Computed properties of Zr3Co3ZnHg2 (Amm2)

Zr3Co3ZnHg2 was modelled from ZrCoZn (P-62m) by replacing 66.7% of the Zn by Hg in an ordered pattern.

Structure relaxed by PBEsol in our DFT code. Relaxed separately: the hybrid HSE06 (our DFT code) and the machine-learned potential MACE-MPA-0.

Computing times, on virtual CPUs of a shared AMD EPYC server
Method | k-points | One run
PBEsol (our DFT code) | 5×5×9 | 2.5 min on 1 CPU
r2SCAN (our DFT code) | 5×5×9 | 2.5 min on 1 CPU
HSE06 (our DFT code) | 5×5×9 | 3.2 min on 12 CPUs
MACE-MPA-0 | n/a | under 1 s on 1 CPU
PBEsol+DMFT (w2dynamics) | 10×6×6 | not given
One run is the wall time to compute the 9-atom cell from scratch, at fixed geometry with those k-points, plus any analysis of its bands, orbitals and charges, which differs between methods. DMFT's k-points and times are for primitive cells, which can have fewer atoms, and one run covers its bands and all the iterations of its loop.

HSE06 tends to make a metal's bands too wide and its moments too large, so a GGA is often nearer to measurement. The density of states is a broadened average over interpolated bands, and can be 20% or more from the value at the Fermi level itself. Bulk Zr3Co3ZnHg2 was computed with parallel spins. At its relaxed geometry under PBEsol, one antiparallel start ends within 15 meV per magnetic atom, so the true order is left open.

The crystal is orthorhombic (Amm2). Its primitive cell in POSCAR format:
Zr3Co3ZnHg2
1.0
7.0527 0.0786 0
-3.4583 6.1471 0
0 0 3.3422
Co Hg Zn Zr
3 2 1 3
Direct
0.0342 0.0342 0
0.328 0.6563 0.5
0.6563 0.328 0.5
0.7301 0.9888 0.5
0.9888 0.7301 0.5
0.272 0.272 0.5
0.3989 0.0171 0
0.5747 0.5747 0
0.0171 0.3989 0

Property | PBEsol | HSE06 | MACE-MPA-0
Formation energy (eV/atom) | −0.256 | n/a | −0.198
Spin moment per atom (μB) | 0.04 | 0.33 | n/a
Volume per atom (Å³) | 16.20 | n/a | 16.98
Bulk modulus (GPa) | 146 | n/a | 128
Density of states within 0.4 eV of E_F (states/eV per atom) | 0.84 | 0.47 | n/a
Shear modulus (GPa) | 46 | n/a | 43

It has no band gap in PBEsol, and the states at the Fermi level are mainly Co d and Zr d. It has none in HSE06 either. OFR2 in the program VASP has no result, as it failed a test of convergence. Dynamical mean-field theory (PBEsol+DMFT in w2dynamics; U = 7.3 eV and J = 0.88 eV on Co d) describes the paramagnet at 600 K. Such results depend on U and J. The paramagnet is a Fermi liquid. It has a mass enhancement of 1.4 and no large unscreened d moment.

At 0 K, PBEsol finds no imaginary vibration at the zone centre. Its PBEsol energy of mixing from ZrCoZn and ZrCoHg in the P-62m structure is −18 meV/atom.